Relaxed structures: GaAl3PSb3

The amount of Se in GaAl3PSb3 was varied, by putting it in place of one P atom in cells of 48 and 32 atoms. In each cell the atoms and the lattice relaxed.

GaAl3PSb3 (Amm2), relaxed in r2SCAN:
{"group": "Amm2", "cell": {"a": 4.233, "b": 8.478, "c": 11.97}, "sites": [["Al", "2a", 0, 0, 0.0131], ["Al", "4e", 0.5, 0.2325, 0.2429], ["Ga", "2a", 0, 0, 0.5003], ["P", "2b", 0.5, 0, 0.1239], ["Sb", "2b", 0.5, 0, 0.6269], ["Sb", "4d", 0, 0.2499, 0.875]]}

GaAl3PSb3 (Amm2), relaxed in PBEsol:
{"group": "Amm2", "cell": {"a": 4.221, "b": 8.453, "c": 11.927}, "sites": [["Al", "2a", 0, 0, 0.0133], ["Al", "4e", 0.5, 0.2322, 0.2428], ["Ga", "2a", 0, 0, 0.5004], ["P", "2b", 0.5, 0, 0.1235], ["Sb", "2b", 0.5, 0, 0.6271], ["Sb", "4d", 0, 0.2498, 0.8751]]}

Se substituting for P in GaAl3PSb3 (Amm2), 16.7% Se, relaxed in r2SCAN:
{"group": "C2", "cell": {"a": 19.052, "b": 11.98, "c": 12.033, "beta": 108.73}, "sites": [["Al", "4c", 0.0775, 0.6591, 0.654], ["Al", "4c", 0.0816, 0.1662, 0.1638], ["Al", "4c", 0.0827, 0.4317, 0.4171], ["Al", "4c", 0.0884, 0.6599, 0.1775], ["Al", "4c", 0.0897, 0.1596, 0.6769], ["Al", "4c", 0.091, 0.9254, 0.908], ["Al", "4c", 0.2433, 0.6598, 0.4873], ["Al", "4c", 0.2445, 0.1586, 0.988], ["Al", "4c", 0.2482, 0.4314, 0.2522], ["Ga", "4c", 0.0833, 0.9163, 0.4175], ["Ga", "4c", 0.0833, 0.4169, 0.9168], ["Ga", "4c", 0.2493, 0.4165, 0.7501], ["P", "2b", 0, 0.5399, 0.5], ["P", "4c", 0.165, 0.5411, 0.3333], ["P", "4c", 0.1695, 0.0408, 0.8296], ["Sb", "2a", 0, 0.5426, 0], ["Sb", "2b", 0, 0.0428, 0.5], ["Sb", "4c", 0.0004, 0.7907, 0.749], ["Sb", "4c", 0.0009, 0.2922, 0.7483], ["Sb", "4c", 0.1664, 0.5431, 0.8332], ["Sb", "4c", 0.1665, 0.2917, 0.5819], ["Sb", "4c", 0.1669, 0.7911, 0.0831], ["Sb", "4c", 0.1672, 0.7913, 0.5842], ["Sb", "4c", 0.1676, 0.0415, 0.3351], ["Sb", "4c", 0.1679, 0.292, 0.0832], ["Se", "2a", 0, 0.0405, 0]]}

Se substituting for P in GaAl3PSb3 (Amm2), 16.7% Se, relaxed in PBEsol:
{"group": "C2", "cell": {"a": 18.985, "b": 11.943, "c": 11.991, "beta": 108.69}, "sites": [["Al", "4c", 0.0774, 0.659, 0.6537], ["Al", "4c", 0.0816, 0.166, 0.1637], ["Al", "4c", 0.0828, 0.432, 0.417], ["Al", "4c", 0.0886, 0.6597, 0.1777], ["Al", "4c", 0.0898, 0.1594, 0.6771], ["Al", "4c", 0.0906, 0.9255, 0.9085], ["Al", "4c", 0.2432, 0.6597, 0.487], ["Al", "4c", 0.2445, 0.1584, 0.9879], ["Al", "4c", 0.2483, 0.4316, 0.2522], ["Ga", "4c", 0.0833, 0.4171, 0.9168], ["Ga", "4c", 0.0834, 0.9165, 0.4177], ["Ga", "4c", 0.2491, 0.4167, 0.7499], ["P", "2b", 0, 0.5394, 0.5], ["P", "4c", 0.1651, 0.5405, 0.3332], ["P", "4c", 0.1693, 0.0406, 0.8297], ["Sb", "2a", 0, 0.5429, 0], ["Sb", "2b", 0, 0.0431, 0.5], ["Sb", "4c", 0.0002, 0.7908, 0.749], ["Sb", "4c", 0.0009, 0.2924, 0.7481], ["Sb", "4c", 0.1663, 0.5435, 0.8331], ["Sb", "4c", 0.1664, 0.2917, 0.5816], ["Sb", "4c", 0.167, 0.7912, "1/12"], ["Sb", "4c", 0.1673, 0.7913, 0.5845], ["Sb", "4c", 0.1678, 0.0416, 0.3353], ["Sb", "4c", 0.168, 0.2923, 0.0832], ["Se", "2a", 0, 0.0397, 0]]}

Se substituting for P in GaAl3PSb3 (Amm2), 25% Se, relaxed in r2SCAN:
{"group": "Imm2", "cell": {"a": 8.504, "b": 17.146, "c": 11.937}, "sites": [["Al", "4c", 0.2337, 0, 0.7569], ["Al", "4c", 0.2459, 0.5, 0.7508], ["Al", "4d", 0, 0.1235, 0.9831], ["Al", "4d", 0, 0.3641, 0.9905], ["Al", "8e", 0.2331, 0.2501, 0.7578], ["Ga", "4d", 0, 0.1264, 0.5009], ["Ga", "4d", 0, 0.3754, 0.5004], ["P", "2a", 0, 0, 0.8744], ["P", "4d", 0, 0.2471, 0.8753], ["Sb", "2a", 0, 0, 0.3777], ["Sb", "2b", 0, 0.5, 0.3741], ["Sb", "4d", 0, 0.2505, 0.3742], ["Sb", "8e", 0.2477, 0.1259, 0.1242], ["Sb", "8e", 0.2495, 0.3745, 0.1264], ["Se", "2b", 0, 0.5, 0.8761]]}

Se substituting for P in GaAl3PSb3 (Amm2), 25% Se, relaxed in PBEsol:
{"group": "Imm2", "cell": {"a": 8.48, "b": 17.088, "c": 11.894}, "sites": [["Al", "4c", 0.2333, 0.5, 0.2429], ["Al", "4c", 0.2457, 0, 0.2489], ["Al", "4d", 0, 0.1355, 0.0097], ["Al", "4d", 0, 0.3765, 0.0171], ["Al", "8e", 0.2328, 0.2498, 0.2422], ["Ga", "4d", 0, 0.1245, 0.4997], ["Ga", "4d", 0, 0.3734, 0.4992], ["P", "2b", 0, 0.5, 0.1251], ["P", "4d", 0, 0.2529, 0.1245], ["Sb", "2a", 0, 0, 0.6261], ["Sb", "2b", 0, 0.5, 0.622], ["Sb", "4d", 0, 0.2494, 0.6261], ["Sb", "8e", 0.2474, 0.374, 0.876], ["Sb", "8e", 0.2495, 0.1255, 0.8736], ["Se", "2a", 0, 0, 0.1231]]}
